Relaxed structures: In3Ga2P3As2

Films of In3Ga2P3As2 with (010) faces were cut to different thicknesses. Each has the bulk's composition, and bare surfaces. Indices refer to the conventional cell of the ordered crystal (Imm2). On the tetragonal axes of the simpler crystal in which P and As aren't told apart, (010) is of the type {100}. The in-plane lattice was held at the bulk's, and all atoms relaxed.

In3Ga2P3As2 (Imm2), relaxed in PBEsol (VASP):
{"group": "Imm2", "cell": {"a": 4.078, "b": 4.089, "c": 29.052}, "sites": [["As", "2a", 0, 0, 0.3479], ["As", "2a", 0, 0, 0.9585], ["Ga", "2b", 0, 0.5, 0.0057], ["Ga", "2b", 0, 0.5, 0.197], ["In", "2b", 0, 0.5, 0.4029], ["In", "2b", 0, 0.5, 0.6015], ["In", "2b", 0, 0.5, 0.7926], ["P", "2a", 0, 0, 0.1534], ["P", "2a", 0, 0, 0.5497], ["P", "2a", 0, 0, 0.7408]]}

The (010) surface of In3Ga2P3As2 (Imm2), 4.1 Å film, relaxed in PBEsol (VASP):
20
Lattice="29.0522 0 0 0 4.0783 0 0 0 15.0446" pbc="T T F"
P 24.734 0 4.776
As 2.239 0 5.322
In 25.884 2.039 5.63
As 18.356 0 5.855
Ga 0 0 6.183
Ga 22.985 0 6.254
In 19.833 2.039 6.425
In 2.799 2.039 6.82
P 28.034 2.039 6.836
P 22.188 2.039 7.165
P 7.662 0 7.88
P 13.508 0 8.208
In 17.325 0 8.225
In 5.306 0 8.62
Ga 8.459 2.039 8.791
Ga 14.526 2.039 8.862
As 3.83 2.039 9.19
In 11.358 0 9.415
As 16.765 2.039 9.723
P 10.208 2.039 10.268

The (010) surface of In3Ga2P3As2 (Imm2), 6.1 Å film, relaxed in PBEsol (VASP):
30
Lattice="29.0522 0 0 0 4.0783 0 0 0 17.0893" pbc="T T F"
As 18.891 0 6.125
As 1.124 0 6.258
P 7.534 0 6.294
P 13.134 0 6.295
P 24.531 0 6.367
In 2.587 2.039 6.83
In 20.305 2.039 6.819
Ga 8.606 2.039 6.913
Ga 14.22 2.039 6.895
In 25.882 2.039 6.865
Ga 0.097 0 8.545
In 6.254 0 8.545
In 11.858 0 8.545
In 17.721 0 8.545
Ga 23.513 0 8.545
As 4.588 2.039 8.545
P 10.31 2.039 8.545
As 16.039 2.039 8.545
P 22.177 2.039 8.545
P 27.809 2.039 8.545
Ga 8.606 2.039 10.176
Ga 14.22 2.039 10.195
In 25.882 2.039 10.225
In 2.587 2.039 10.259
In 20.305 2.039 10.27
P 24.531 0 10.723
As 1.124 0 10.832
P 7.534 0 10.795
P 13.134 0 10.794
As 18.891 0 10.964

The (010) surface of In3Ga2P3As2 (Imm2), 8.2 Å film, relaxed in PBEsol (VASP):
40
Lattice="29.0522 0 0 0 4.0783 0 0 0 19.1339" pbc="T T F"
As 18.944 0 6.096
As 1.098 0 6.215
P 7.589 0 6.222
P 13.126 0 6.281
P 24.514 0 6.427
In 2.495 2.039 6.942
Ga 8.579 2.039 6.969
Ga 14.151 2.039 6.983
In 20.254 2.039 6.994
In 25.812 2.039 7.057
In 6.133 0 8.318
In 17.56 0 8.342
Ga 0.014 0 8.426
In 11.738 0 8.421
Ga 23.409 0 8.508
As 4.521 2.039 8.548
P 10.226 2.039 8.62
As 15.938 2.039 8.629
P 27.778 2.039 8.607
P 22.118 2.039 8.673
As 1.412 0 10.505
P 7.592 0 10.461
P 13.252 0 10.527
P 24.752 0 10.514
As 19.047 0 10.585
Ga 8.883 2.039 10.626
Ga 14.54 2.039 10.708
In 26.264 2.039 10.713
In 3.034 2.039 10.791
In 20.659 2.039 10.815
In 5.728 0 12.14
In 11.286 0 12.077
In 17.021 0 12.192
Ga 23.105 0 12.165
Ga 28.678 0 12.151
P 9.988 2.039 12.707
As 15.624 2.039 12.919
P 22.115 2.039 12.912
P 27.652 2.039 12.853
As 4.418 2.039 13.038
